Relaxed structures: BiAlO3

Films of BiAlO3 with (11-20) faces were cut to different thicknesses. Each has the bulk's composition, and bare surfaces. Indices refer to the conventional cell of the ordered crystal (R3c). The in-plane lattice was held at the bulk's, and all atoms relaxed.

The (11-20) surface of BiAlO3 (R3c), 5.4 Å film, relaxed in PBE (Quantum ESPRESSO):
20
Lattice="7.7113 -0.0019 0 -0.0723 5.4782 0 0 0 18.2632" pbc="T T F"
O 5.713 1.592 6.896
Bi 3.841 2.625 6.997
O 1.553 4.598 6.963
Bi 7.557 3.372 7.543
O 3.612 0.672 7.929
Al 1.839 0.303 8.233
Al 5.445 0.387 8.236
O 5.127 3.973 8.313
O 1.666 2.162 8.385
O 7.287 0.104 8.531
O 7.25 2.843 9.732
O 1.63 4.901 9.878
O 5.163 1.234 9.95
Al 1.803 3.042 10.03
Al 5.409 3.126 10.027
O 3.576 3.411 10.335
Bi 7.593 0.633 10.721
O 1.589 1.859 11.3
Bi 3.805 5.364 11.266
O 5.677 4.331 11.367

The (11-20) surface of BiAlO3 (R3c), 8.1 Å film, relaxed in PBE (Quantum ESPRESSO):
30
Lattice="7.7113 -0.0019 0 -0.0723 5.4782 0 0 0 20.9739" pbc="T T F"
O 5.785 1.819 6.525
Bi 3.908 2.953 6.525
O 1.705 4.246 6.888
O 3.52 0.984 7.494
Bi 7.523 3.236 7.693
Al 5.405 0.575 7.788
O 4.953 4.246 7.87
Al 1.943 0.178 7.99
O 7.228 5.467 8.03
O 1.428 1.761 8.839
O 5.508 1.472 9.427
O 1.755 4.636 9.563
Bi 7.542 0.212 10.237
O 7.382 3.248 10.168
Al 1.692 2.864 10.285
Bi 3.687 0.213 10.737
Al 5.548 2.863 10.689
O 3.526 3.249 10.806
O 5.611 4.635 11.411
O 1.652 1.473 11.547
O 5.284 1.76 12.135
O 3.373 5.468 12.944
Al 5.799 0.177 12.983
O 1.097 4.247 13.104
Al 1.549 0.576 13.186
Bi 3.668 3.237 13.281
O 7.376 0.983 13.48
O 5.561 4.245 14.086
O 1.929 1.82 14.449
Bi 0.052 2.954 14.449

The (11-20) surface of BiAlO3 (R3c), 10.8 Å film, relaxed in PBE (Quantum ESPRESSO):
40
Lattice="7.7113 -0.0019 0 -0.0723 5.4782 0 0 0 23.6847" pbc="T T F"
O 1.611 4.441 6.706
O 5.718 1.919 6.775
Bi 3.845 2.874 7.222
O 3.635 0.686 7.629
Bi -0.023 3.315 7.623
Al 1.87 0.237 7.949
O 7.306 0.016 8.032
Al 5.519 0.52 7.981
O 1.629 1.951 8.72
O 4.979 4.159 8.744
O 1.741 4.664 9.432
O 5.422 1.402 9.548
O 7.355 3.259 10.092
Al 1.624 3.009 10.381
Al 5.48 3.018 10.392
Bi 7.603 0.103 10.498
Bi 3.766 0.083 10.608
O 3.521 3.098 10.753
O 5.552 4.634 11.529
O 1.342 1.667 11.651
O 1.306 4.406 12.033
O 5.588 1.895 12.156
O 3.557 0.359 12.932
Bi 3.73 2.822 13.077
Bi 7.567 2.843 13.187
Al 1.66 0.27 13.303
Al 5.516 0.279 13.293
O 7.391 0.52 13.593
O 5.386 4.141 14.137
O 1.778 1.925 14.253
O 5.015 1.42 14.941
O 1.593 4.691 14.965
O 7.27 2.755 15.653
Al 1.834 2.976 15.735
Al 5.483 3.259 15.703
Bi 0.013 0.575 16.061
O 3.598 3.425 16.056
Bi 3.881 0.135 16.463
O 5.682 4.658 16.91
O 1.647 1.702 16.979
